Relaxed structures: Tl2PdClBr3

In Tl2PdClBr3, a fraction x of the Tl atoms was replaced by K. Every composition used one cell of 7 atoms with 2 of these sites, and the atoms and the lattice relaxed.

Tl2PdClBr3 (Amm2), relaxed in LDA (GPAW):
{"group": "Amm2", "cell": {"a": 4.118, "b": 9.859, "c": 10.234}, "sites": [["Br", "2b", 0.5, 0, 0.5165], ["Br", "4e", 0.5, 0.2447, 0.7511], ["Cl", "2b", 0.5, 0, 0.974], ["Pd", "2b", 0.5, 0, 0.751], ["Tl", "4d", 0, 0.2418, 0.0009]]}

Tl2PdClBr3 (Amm2), relaxed in SCAN+rVV10 (VASP):
{"group": "Amm2", "cell": {"a": 4.234, "b": 10.125, "c": 10.548}, "sites": [["Br", "2b", 0.5, 0, 0.5202], ["Br", "4e", 0.5, 0.2418, 0.7512], ["Cl", "2b", 0.5, 0, 0.9708], ["Pd", "2b", 0.5, 0, 0.7507], ["Tl", "4d", 0, 0.2416, 0.0006]]}

Tl2PdClBr3 (Amm2), relaxed in r2SCAN+SOC (our DFT code):
{"group": "Amm2", "cell": {"a": 4.284, "b": 10.28, "c": 10.671}, "sites": [["Br", "2b", 0.5, 0, 0.522], ["Br", "4e", 0.5, 0.2391, 0.7512], ["Cl", "2b", 0.5, 0, 0.9695], ["Pd", "2b", 0.5, 0, 0.751], ["Tl", "4d", 0, 0.2418, 0.0003]]}

Tl2PdClBr3 (Amm2), relaxed in rev-vdW-DF2 (CP2K):
{"group": "Amm2", "cell": {"a": 4.346, "b": 10.133, "c": 10.644}, "sites": [["Br", "2b", 0.5, 0, 0.5189], ["Br", "4e", 0.5, 0.2456, 0.7509], ["Cl", "2b", 0.5, 0, 0.972], ["Pd", "2b", 0.5, 0, 0.751], ["Tl", "4d", 0, 0.2407, 0.0008]]}

KTlPdClBr3 (Pm), relaxed in PBEsol (our DFT code):
{"group": "Pm", "cell": {"a": 7.25, "b": 4.242, "c": 7.294, "beta": 92.37}, "sites": [["Br", "1b", 0.5111, 0.5, 0.008], ["Br", "1b", 0.5194, 0.5, 0.4778], ["Br", "1b", 0.9924, 0.5, 0.4921], ["Cl", "1b", 0.9744, 0.5, 0.0326], ["K", "1a", 0.2388, 0, 0.2377], ["Pd", "1b", 0.752, 0.5, 0.25], ["Tl", "1a", 0.7573, 0, 0.7563]]}

KTlPdClBr3 (Pm), relaxed in r2SCAN (our DFT code):
{"group": "Pm", "cell": {"a": 7.35, "b": 4.271, "c": 7.437, "beta": 92.58}, "sites": [["Br", "1b", 0.5101, 0.5, 0.0098], ["Br", "1b", 0.5198, 0.5, 0.475], ["Br", "1b", 0.9927, 0.5, 0.4897], ["Cl", "1b", 0.9738, 0.5, 0.035], ["K", "1a", 0.2391, 0, 0.2379], ["Pd", "1b", 0.7516, 0.5, 0.25], ["Tl", "1a", 0.7582, 0, 0.7572]]}

KTlPdClBr3 (Pm), relaxed in LDA (GPAW):
{"group": "Pm", "cell": {"a": 7.049, "b": 4.099, "c": 7.135, "beta": 92.62}, "sites": [["Br", "1b", 0.5046, 0.5, 0.0038], ["Br", "1b", 0.5147, 0.5, 0.4804], ["Br", "1b", 0.9984, 0.5, 0.4957], ["Cl", "1b", 0.9781, 0.5, 0.0302], ["K", "1a", 0.2393, 0, 0.2377], ["Pd", "1b", 0.7519, 0.5, 0.2497], ["Tl", "1a", 0.7585, 0, 0.757]]}

KTlPdClBr3 (Pm), relaxed in SCAN+rVV10 (VASP):
{"group": "Pm", "cell": {"a": 7.245, "b": 4.195, "c": 7.337, "beta": 92.94}, "sites": [["Br", "1b", 0.5058, 0.5, 0.007], ["Br", "1b", 0.518, 0.5, 0.4767], ["Br", "1b", 0.9965, 0.5, 0.4922], ["Cl", "1b", 0.9748, 0.5, 0.0338], ["K", "1a", 0.24, 0, 0.2376], ["Pd", "1b", 0.7511, 0.5, 0.25], ["Tl", "1a", 0.7592, 0, 0.7572]]}

KTlPdClBr3 (Pm), relaxed in r2SCAN+SOC (our DFT code):
{"group": "Pm", "cell": {"a": 7.352, "b": 4.265, "c": 7.428, "beta": 92.58}, "sites": [["Br", "1b", 0.5104, 0.5, 0.0094], ["Br", "1b", 0.5199, 0.5, 0.4754], ["Br", "1b", 0.9927, 0.5, 0.4903], ["Cl", "1b", 0.9738, 0.5, 0.0348], ["K", "1a", 0.239, 0, 0.2378], ["Pd", "1b", 0.7517, 0.5, 0.25], ["Tl", "1a", 0.7579, 0, 0.7569]]}

KTlPdClBr3 (Pm), relaxed in rev-vdW-DF2 (CP2K):
{"group": "Pm", "cell": {"a": 7.281, "b": 4.287, "c": 7.399, "beta": 93.26}, "sites": [["Br", "1b", 0.503, 0.5, 0.004], ["Br", "1b", 0.5163, 0.5, 0.4769], ["Br", "1b", 0.9993, 0.5, 0.4955], ["Cl", "1b", 0.9771, 0.5, 0.0331], ["K", "1a", 0.2384, 0, 0.2374], ["Pd", "1b", 0.7518, 0.5, 0.2496], ["Tl", "1a", 0.7595, 0, 0.758]]}

K2PdClBr3 (Amm2), relaxed in LDA (GPAW):
{"group": "Amm2", "cell": {"a": 4.072, "b": 9.715, "c": 10.239}, "sites": [["Br", "2b", 0.5, 0, 0.517], ["Br", "4e", 0.5, 0.2487, 0.7506], ["Cl", "2b", 0.5, 0, 0.975], ["K", "4d", 0, 0.239, 0.0005], ["Pd", "2b", 0.5, 0, 0.7512]]}

K2PdClBr3 (Amm2), relaxed in SCAN+rVV10 (VASP):
{"group": "Amm2", "cell": {"a": 4.153, "b": 9.983, "c": 10.54}, "sites": [["Br", "2b", 0.5, 0, 0.5201], ["Br", "4e", 0.5, 0.2455, 0.7506], ["Cl", "2b", 0.5, 0, 0.9717], ["K", "4d", 0, 0.2393, 0.0009], ["Pd", "2b", 0.5, 0, 0.7506]]}

K2PdClBr3 (Amm2), relaxed in r2SCAN+SOC (our DFT code):
{"group": "Amm2", "cell": {"a": 4.24, "b": 10.132, "c": 10.661}, "sites": [["Br", "2b", 0.5, 0, 0.5219], ["Br", "4e", 0.5, 0.2428, 0.7507], ["Cl", "2b", 0.5, 0, 0.9705], ["K", "4d", 0, 0.2391, 0.0004], ["Pd", "2b", 0.5, 0, 0.7509]]}
